Relaxed structures: OsRhPtNi

Biaxial strain was applied to OsRhPtNi in the (010) plane. Positive strain is tensile. Indices refer to the conventional cell of the ordered crystal (Pmmm). On the tetragonal axes of the simpler crystal in which Os and Ni aren't told apart, (010) is of the type {001}. The atoms and the rest of the lattice relaxed, so that the only stress is the imposed one.

OsRhPtNi (Pmmm), relaxed in r2SCAN (VASP):
{"group": "Pmmm", "cell": {"a": 3.746, "b": 3.783, "c": 3.809}, "sites": [["Ni", "1d", 0.5, 0, 0.5], ["Os", "1a", 0, 0, 0], ["Pt", "1g", 0, 0.5, 0.5], ["Rh", "1f", 0.5, 0.5, 0]]}

OsRhPtNi (Pmmm), +1.2% biaxial strain in the (010) plane, relaxed in r2SCAN (VASP):
{"group": "Pmmm", "cell": {"a": 3.74, "b": 3.791, "c": 3.854}, "sites": [["Ni", "1g", 0, 0.5, 0.5], ["Os", "1a", 0, 0, 0], ["Pt", "1d", 0.5, 0, 0.5], ["Rh", "1f", 0.5, 0.5, 0]]}

OsRhPtNi (Pmmm), +1.2% biaxial strain in the (010) plane, relaxed in PBEsol (VASP):
{"group": "Pmmm", "cell": {"a": 3.719, "b": 3.774, "c": 3.833}, "sites": [["Ni", "1g", 0, 0.5, 0.5], ["Os", "1a", 0, 0, 0], ["Pt", "1d", 0.5, 0, 0.5], ["Rh", "1f", 0.5, 0.5, 0]]}

OsRhPtNi (Pmmm), +2.4% biaxial strain in the (010) plane, relaxed in r2SCAN (VASP):
{"group": "Pmmm", "cell": {"a": 3.697, "b": 3.836, "c": 3.9}, "sites": [["Ni", "1g", 0, 0.5, 0.5], ["Os", "1a", 0, 0, 0], ["Pt", "1d", 0.5, 0, 0.5], ["Rh", "1f", 0.5, 0.5, 0]]}

OsRhPtNi (Pmmm), +2.4% biaxial strain in the (010) plane, relaxed in PBEsol (VASP):
{"group": "Pmmm", "cell": {"a": 3.677, "b": 3.818, "c": 3.878}, "sites": [["Ni", "1g", 0, 0.5, 0.5], ["Os", "1a", 0, 0, 0], ["Pt", "1d", 0.5, 0, 0.5], ["Rh", "1f", 0.5, 0.5, 0]]}

OsRhPtNi (Pmmm), +3.6% biaxial strain in the (010) plane, relaxed in r2SCAN (VASP):
{"group": "Pmmm", "cell": {"a": 3.654, "b": 3.881, "c": 3.946}, "sites": [["Ni", "1g", 0, 0.5, 0.5], ["Os", "1a", 0, 0, 0], ["Pt", "1d", 0.5, 0, 0.5], ["Rh", "1f", 0.5, 0.5, 0]]}

OsRhPtNi (Pmmm), +3.6% biaxial strain in the (010) plane, relaxed in PBEsol (VASP):
{"group": "Pmmm", "cell": {"a": 3.634, "b": 3.863, "c": 3.924}, "sites": [["Ni", "1g", 0, 0.5, 0.5], ["Os", "1a", 0, 0, 0], ["Pt", "1d", 0.5, 0, 0.5], ["Rh", "1f", 0.5, 0.5, 0]]}

OsRhPtNi (Pmmm), +3.6% biaxial strain in the (010) plane, other dimensions held, relaxed in r2SCAN (VASP):
{"group": "Pmmm", "cell": {"a": 3.783, "b": 3.881, "c": 3.946}, "sites": [["Ni", "1g", 0, 0.5, 0.5], ["Os", "1a", 0, 0, 0], ["Pt", "1d", 0.5, 0, 0.5], ["Rh", "1f", 0.5, 0.5, 0]]}

OsRhPtNi (Pmmm), +3.6% biaxial strain in the (010) plane, other dimensions held, relaxed in PBEsol (VASP):
{"group": "Pmmm", "cell": {"a": 3.762, "b": 3.863, "c": 3.924}, "sites": [["Ni", "1g", 0, 0.5, 0.5], ["Os", "1a", 0, 0, 0], ["Pt", "1d", 0.5, 0, 0.5], ["Rh", "1f", 0.5, 0.5, 0]]}
